Crystal record: Cs2HfVBr6 (P-3m1)

This crystal was derived from CsTiBr3 (P63/mmc) by replacing 50% of the Ti by Hf in an ordered pattern, then replacing Ti by V.

Method
The geometry is from PBEsol (VASP, 500 eV cutoff) under symmetry constraints. Values from the machine-learned potential PET-OMat-S follow a separate relaxation.

Computing times, on virtual CPUs of a shared server
Method | k-points | One run
PBEsol (VASP) | 5×5×5 | 2.6 min on 4 CPUs
r2SCAN (VASP) | 5×5×5 | 6.7 min on 6 CPUs
PET-OMat-S | n/a | under 1 s on 1 CPU
One run is the wall time to compute the 10-atom cell from scratch, at fixed geometry with those k-points, plus any analysis of its bands, orbitals and charges, which differs between methods.

A machine-learned potential finds that this structure, once disturbed, distorts and gains at least 10 meV per atom. PBEsol often misses the gap of magnetic compounds like this one. The formation energy's elemental references include the Br2 molecule. The spins were started parallel, and another order may lie lower.

Properties
Property | Method and value
Formation energy (eV/atom) | PBEsol gives −1.406, PET-OMat-S gives −1.381
Spin moment per atom (μB) | PBEsol gives 0.10
Volume per atom (Å³) | PBEsol gives 30.01, PET-OMat-S gives 33.53
Bulk modulus (GPa) | PET-OMat-S gives 13

It has no band gap in PBEsol, and the states at the Fermi level are mainly Hf d and V d.

Stability
At 0 K, local-orbital RPBE in the program SIESTA finds no imaginary vibration at the zone centre, though PET-OMat-S finds it unstable, with imaginary vibration at the zone centre (down to 112i cm⁻¹).

Structure
The crystal is trigonal (P-3m1). Its primitive cell in extended XYZ format, in Å:
10
Lattice="-7.7681 0 0 3.8841 -6.7274 0 0 0 5.7426" pbc="T T T"
Hf 0 0 0
V 0 0 2.871
Br -3.884 -4.496 4.264
Br -5.835 -1.116 4.264
Br 0 -2.232 1.479
Br -1.933 -1.116 4.264
Br -1.951 -5.612 1.479
Br 1.951 -5.612 1.479
Cs 0 -4.485 4.341
Cs -3.884 -2.242 1.402